Computed properties of Sr2Au4AgSn3 (P-4m2)

The starting structure is a calculated one from the Alexandria database (agm004525855).

How was it computed?
Our DFT code relaxed the cell in r2SCAN, with our DFT code's soft PAW datasets, plane waves to 500 eV, Gaussian smearing of 0.1 eV. A copy was also relaxed with PBEsol (our DFT code) and the machine-learned potential PET-OMat-S.

Computing times, on virtual CPUs of a shared AMD EPYC server
Method | k-points | One run
r2SCAN (our DFT code) | 7×7×3 | 1.7 min on 1 CPU
r2SCAN (VASP) | 7×7×3 | not given
PBEsol (our DFT code) | 7×7×3 | 58 s on 1 CPU
v2-sregTM (VASP) | 7×7×3 | not given
r2SCAN+rVV10 (VASP) | 7×7×3 | not given
HSE06 (our DFT code) | 7×7×3 | 81 s on 8 CPUs
PET-OMat-S | n/a | under 1 s on 1 CPU
One run is the wall time to compute the 10-atom cell from scratch, at fixed geometry with those k-points, plus any analysis of its bands, orbitals and charges, which differs between methods.

The density of states is a broadened average over interpolated bands, and can be 20% or more from the value at the Fermi level itself. The k-mesh alone can make changes of about 3% in the density of states, so its trend here is hardly resolved.

What does the calculation predict?
Method | Formation energy (eV/atom) | Volume per atom (Å³) | Density of states at E_F (states/eV per atom) | Highest phonon at Γ (cm⁻¹)
r2SCAN | −0.559 | 24.60 | 0.34 | n/a
PBEsol | −0.540 | 23.98 | 0.37 | 180
PET-OMat-S | −0.535 | 25.36 | n/a | 172

It has no band gap in r2SCAN. It has none in HSE06 either.

What is known of its stability?
At 0 K, PBEsol finds it unstable, with imaginary vibration at the zone centre (down to 29i cm⁻¹).

Where are the atoms?
The crystal is tetragonal (P-4m2). Its primitive cell in POSCAR format:
Sr2Au4AgSn3
1.0
-4.7311 0 0
0 -4.7311 0
0 0 10.9926
Sr Ag Sn Au
2 1 3 4
Direct
0 0.5 0.2532
0.5 0 0.7468
0 0 0
0.5 0.5 0
0 0.5 0.6294
0.5 0 0.3706
0.5 0.5 0.5
0 0 0.5
0 0.5 0.8712
0.5 0 0.1288